Al5As2Bi3 (R3m)

This crystal was built from Al5As2Sb3 (R3m; itself made from AlSb by substitution) by replacing Sb by Bi.

Method
Structure relaxed by r2SCAN in our DFT code. Relaxed separately: the hybrid HSE06 (our DFT code), PBEsol (our DFT code) and the machine-learned potential PET-OMat-S.

Computing times, on virtual CPUs of a shared Intel Xeon server
Method | k-points | One run
r2SCAN (our DFT code) | 7×7×7 | 2.7 min on 2 CPUs
PBEsol (our DFT code) | 7×7×7 | 3.5 min on 1 CPU
LAK (VASP) | 7×7×7 | not given
MN15 (VASP) | 4×4×4 | not given
HSE06 (our DFT code) | 4×4×4 | 3.5 min on 2 CPUs
PET-OMat-S | n/a | under 1 s on 1 CPU
One run is the wall time to compute the 10-atom cell from scratch, at fixed geometry with those k-points, plus any analysis of its bands, orbitals and charges, which differs between methods. Semilocal runs correct the energies, forces and stresses of HSE06 (our DFT code) for a coarse k-mesh, and a single run's time leaves them out.

Spin-orbit coupling is left out of the properties listed below, though the crystal holds Bi. The HSE06 k-mesh is coarse, which can put its gap about 0.1 eV off.

Structure
The crystal is trigonal (R3m). Its primitive cell in extended XYZ format, in Å:
10
Lattice="2.1512 3.726 0 -2.1512 3.726 0 0 -2.484 17.6233" pbc="T T T"
Al 0 0 0.122
Al 0 2.484 13.991
Al 0 0 10.234
Al 0 4.968 7.056
Al 0 2.484 3.879
As 0 4.968 9.526
As 0 2.484 6.347
Bi 0 2.484 16.728
Bi 0 0 12.975
Bi 0 0 2.855

Properties
Property | r2SCAN | HSE06 | PBEsol | PET-OMat-S
Band gap (eV) | 0.07 | 0.32 | 0.00 | n/a
Formation energy (eV/atom) | −0.183 | −0.201 | −0.047 | −0.064
Volume per atom (Å³) | 28.25 | 28.16 | 28.11 | 29.30
Bulk modulus (GPa) | n/a | n/a | n/a | 47
Harmonic-mean electron mass (m_e) | n/a | 0.048 | n/a | n/a
Harmonic-mean hole mass (m_e) | n/a | 0.10 | n/a | n/a
Highest TO phonon at Γ (cm⁻¹) | 353 | n/a | 344 | 340

The r2SCAN gap is so narrow that the bands may be crossed or inverted. MN15 typically makes a semiconductor's gap 1.1 eV too wide. The hybrid MN15 in the program VASP disagrees on the band gap, giving 1.53 eV.

Stability
At 0 K, r2SCAN finds no imaginary vibration at the zone centre.